Relaxed structures: WTi3O8

In WTi3O8, one O atom in 24 (site 3 of 3) was replaced by N or Cl. All runs used one cell of 36 atoms, in which the atoms and the lattice relaxed.

WTi3O8 (C2), spin-polarized, relaxed in r2SCAN:
{"group": "C2", "cell": {"a": 5.427, "b": 9.598, "c": 5.435, "beta": 90.05}, "sites": [["O", "2a", 0, 0.2035, 0], ["O", "2a", 0, 0.7965, 0], ["O", "2b", 0, 0.2942, 0.5], ["O", "2b", 0, 0.7057, 0.5], ["O", "4c", 0.2475, 0.0387, 0.2484], ["O", "4c", 0.248, 0.9612, 0.7517], ["Ti", "2b", 0, 0.5001, 0.5], ["Ti", "4c", 0.2496, 0.2501, 0.2603], ["W", "2a", 0, 0.9998, 0]]}

WTi3O8 (C2), spin-polarized, relaxed in PBEsol (doubtful):
{"group": "C2", "cell": {"a": 5.432, "b": 9.453, "c": 5.435, "beta": 90.01}, "sites": [["O", "2a", 0, 0.2059, 0], ["O", "2a", 0, 0.7941, 0], ["O", "2b", 0, 0.2903, 0.5], ["O", "2b", 0, 0.7097, 0.5], ["O", "4c", 0.2487, 0.9627, 0.7519], ["O", "4c", 0.2488, 0.0373, 0.2479], ["Ti", "2b", 0, 0.5, 0.5], ["Ti", "4c", 0.25, 0.25, 0.2619], ["W", "2a", 0, 0, 0]]}

WTi3O8 (C2), spin-polarized, relaxed in r2SCAN+D3(BJ)-ATM:
{"group": "C2", "cell": {"a": 5.422, "b": 9.557, "c": 5.43, "beta": 90.07}, "sites": [["O", "2a", 0, 0.2041, 0], ["O", "2a", 0, 0.7959, 0], ["O", "2b", 0, 0.2936, 0.5], ["O", "2b", 0, 0.7063, 0.5], ["O", "4c", 0.2476, 0.0382, 0.2485], ["O", "4c", 0.2483, 0.9617, 0.7516], ["Ti", "2b", 0, 0.5001, 0.5], ["Ti", "4c", 0.2496, 0.2502, 0.2602], ["W", "2a", 0, 0.9997, 0]]}

WTi3O8 (C2), spin-polarized, relaxed in HSE06 (doubtful: the cells may be in different spin or electronic states, so their differences needn't come from the stated change):
{"group": "C2", "cell": {"a": 5.413, "b": 9.707, "c": 5.422, "beta": 90.01}, "sites": [["O", "2a", 0, 0.1975, 0], ["O", "2a", 0, 0.8025, 0], ["O", "2b", 0, 0.3018, 0.5], ["O", "2b", 0, 0.6982, 0.5], ["O", "4c", 0.2461, 0.9631, 0.753], ["O", "4c", 0.2462, 0.0369, 0.247], ["Ti", "2b", 0, 0.5, 0.5], ["Ti", "4c", 0.25, 0.75, 0.7387], ["W", "2a", 0, 0, 0]]}

WTi3O8 (C2), spin-polarized, relaxed in HSE03 (doubtful: the cells may be in different spin or electronic states, so their differences needn't come from the stated change):
{"group": "C2", "cell": {"a": 5.414, "b": 9.696, "c": 5.42, "beta": 90.02}, "sites": [["O", "2a", 0, 0.1981, 0], ["O", "2a", 0, 0.8018, 0], ["O", "2b", 0, 0.301, 0.5], ["O", "2b", 0, 0.6991, 0.5], ["O", "4c", 0.2463, 0.9628, 0.7527], ["O", "4c", 0.2464, 0.0372, 0.2473], ["Ti", "2b", 0, 0.5, 0.5], ["Ti", "4c", 0.25, 0.7501, 0.7391], ["W", "2a", 0, 0, 0]]}

N substituting for O (site 3 of 3) in WTi3O8 (C2), 1 in 24, spin-polarized, relaxed in r2SCAN:
36
Lattice="-5.4415 0 5.4463 2.6989 -4.8002 5.4244 2.6989 4.8002 5.4244" pbc="T T T"
Ti 1.366 -2.396 3.955
O 1.331 -0.375 4.069
O -1.345 0.381 4.109
O 2.666 -2.856 5.441
O -0.015 -1.945 5.432
W -0.015 -0.043 5.432
O -0.015 1.978 5.432
O -1.36 -0.375 6.795
O -4.085 0.401 6.795
O 1.316 0.381 6.754
Ti 1.318 2.413 6.808
O 1.371 4.426 6.779
Ti -1.395 -2.396 6.909
O 0.004 -2.833 8.129
O 2.695 -1.961 8.135
Ti 2.694 -0.003 8.14
Ti -0.024 4.797 8.148
N -2.735 -2.026 8.155
Ti -2.735 -0.087 8.155
O -2.735 2.028 8.155
O 2.666 1.967 8.159
O -0.026 2.839 8.153
Ti -1.405 2.398 9.434
Ti 1.352 -2.387 9.48
O 1.298 -0.374 9.508
O 4.04 0.337 9.504
O -1.386 0.401 9.515
O -1.396 4.447 9.533
O 0.003 1.944 10.847
W -2.746 -4.784 10.861
O -0.05 -1.947 10.851
W -0.026 0.017 10.873
O -2.722 2.853 10.883
O -1.376 -0.353 12.201
O 1.328 0.337 12.208
Ti -1.367 -2.402 12.3

N substituting for O (site 3 of 3) in WTi3O8 (C2), 1 in 24, spin-polarized, relaxed in PBEsol (doubtful):
36
Lattice="-5.4645 0 5.4651 2.6894 -4.7227 5.4222 2.6894 4.7227 5.4222" pbc="T T T"
Ti 1.378 -2.342 3.97
O 1.326 -0.336 4.08
O -1.367 0.362 4.11
O 2.662 -2.784 5.449
O -0.029 -1.928 5.436
W -0.029 -0.043 5.436
O -0.029 1.955 5.436
O -1.383 -0.336 6.793
O -4.112 0.375 6.807
O 1.31 0.362 6.763
Ti 1.307 2.378 6.843
O 1.342 4.364 6.782
Ti -1.435 -2.342 6.903
O -0.012 -2.757 8.134
O 2.678 -1.981 8.142
Ti 2.681 0.002 8.144
N -2.761 -2.021 8.169
Ti -2.761 -0.092 8.169
O -2.761 2.022 8.169
O 2.644 1.966 8.161
O -0.046 2.742 8.153
Ti -1.42 2.37 9.435
Ti 1.326 -2.345 9.452
O 1.29 -0.359 9.513
O 4.021 0.327 9.511
O -1.41 0.375 9.532
O -1.412 4.384 9.539
O -0.03 1.939 10.846
O -0.078 -1.945 10.85
W -0.057 -0.002 10.881
O -2.754 2.778 10.91
O -1.42 -0.338 12.222
O 1.301 0.327 12.206
Ti -1.413 -2.353 12.325
Ti 2.641 0.002 13.574
W -0.086 -0.002 16.302

N substituting for O (site 3 of 3) in WTi3O8 (C2), 1 in 24, spin-polarized, relaxed in r2SCAN+D3(BJ)-ATM:
36
Lattice="-5.435 0 5.4402 2.6977 -4.778 5.4203 2.6977 4.778 5.4203" pbc="T T T"
Ti 1.366 -2.385 3.952
O 1.33 -0.368 4.063
O -1.344 0.373 4.105
O 2.664 -2.834 5.438
O -0.013 -1.944 5.427
W -0.013 -0.044 5.427
O -0.013 1.975 5.427
O 1.318 0.373 6.748
O -1.356 -0.368 6.791
O -4.077 0.395 6.786
Ti 1.32 2.401 6.801
O 1.371 4.41 6.776
Ti -1.392 -2.385 6.901
O 0.009 -2.815 8.122
N -2.731 -2.023 8.147
O 2.696 -1.958 8.129
Ti -2.731 -0.087 8.147
Ti 2.693 -0.002 8.133
O -2.731 2.024 8.147
O -0.024 2.82 8.146
Ti -0.022 4.776 8.142
O 2.662 1.963 8.152
Ti -1.4 2.387 9.425
Ti 1.352 -2.377 9.473
O 1.3 -0.368 9.499
O 4.037 0.332 9.496
O -1.384 0.395 9.508
O -1.392 4.431 9.523
O -0.048 -1.946 10.84
O 0.007 1.944 10.836
W -2.741 -4.76 10.851
W -0.022 0.018 10.864
O -2.716 2.832 10.874
O -1.372 -0.347 12.191
O 1.332 0.332 12.198
Ti -1.363 -2.391 12.289

N substituting for O (site 3 of 3) in WTi3O8 (C2), 1 in 24, spin-polarized, relaxed in HSE06 (doubtful):
36
Lattice="-5.4491 0 5.4537 2.6718 -4.8172 5.401 2.6718 4.8172 5.401" pbc="T T T"
Ti 1.335 -2.419 3.92
O 1.315 -0.421 4.037
O -1.339 0.376 4.12
O 2.638 -2.893 5.401
O -0.035 -1.975 5.419
W -0.035 -0.073 5.419
O -0.035 2.019 5.419
O 1.269 0.376 6.717
O -1.385 -0.421 6.8
O -4.077 0.422 6.819
Ti 1.259 2.443 6.76
O 1.323 4.43 6.785
Ti -1.406 -2.419 6.917
O -0.032 -2.869 8.127
N -2.76 -2.014 8.145
O 2.662 -1.935 8.106
Ti -2.76 -0.09 8.145
Ti 2.666 -0.02 8.111
O 2.634 1.948 8.111
O -2.76 2.06 8.145
O -0.06 2.883 8.132
Ti -0.065 4.797 8.127
O 3.992 0.364 9.43
Ti -1.441 2.418 9.41
Ti 1.343 -2.375 9.478
O 1.278 -0.387 9.453
O -1.442 0.422 9.472
O -1.386 4.444 9.51
O -0.089 -1.905 10.832
W -0.078 0.011 10.839
O -0.036 1.924 10.837
W -2.77 -4.806 10.853
O -2.758 2.912 10.86
O -1.461 -0.373 12.182
O 1.281 0.364 12.209
Ti -1.407 -2.4 12.282

N substituting for O (site 3 of 3) in WTi3O8 (C2), 1 in 24, spin-polarized, relaxed in HSE03 (doubtful: the cells may be in different spin or electronic states, so their differences needn't come from the stated change):
36
Lattice="-5.4281 0 5.4284 2.7017 -4.8218 5.4161 2.7017 4.8218 5.4161" pbc="T T T"
Ti 1.373 -2.399 3.964
O 1.343 -0.393 4.058
O -1.368 0.371 4.064
O 2.675 -2.891 5.429
O -0.008 -1.924 5.42
W -0.008 -0.008 5.42
O -0.008 1.896 5.42
O -1.359 -0.393 6.782
O -4.079 0.407 6.775
O 1.351 0.371 6.776
Ti 1.335 2.401 6.837
O 1.373 4.461 6.758
Ti -1.389 -2.399 6.876
O -0.043 -2.869 8.071
N -2.722 -2.008 8.134
O 2.728 -1.918 8.109
Ti -2.722 -0.097 8.134
Ti 2.7 -0.009 8.124
O -2.722 2.009 8.134
O -0.043 2.904 8.147
Ti -0.014 4.813 8.132
O 2.728 1.953 8.185
Ti 1.35 -2.421 9.42
Ti -1.403 2.404 9.416
O 1.312 -0.361 9.499
O 4.065 0.34 9.506
O -1.365 0.407 9.493
O -1.402 4.481 9.508
O -0.049 -1.913 10.84
W -0.007 0.005 10.846
W 5.394 0.005 10.827
O 0.011 1.93 10.828
O -2.693 2.909 10.845
O -1.341 -0.34 12.177
O 1.322 0.34 12.166
Ti -1.339 -2.418 12.269
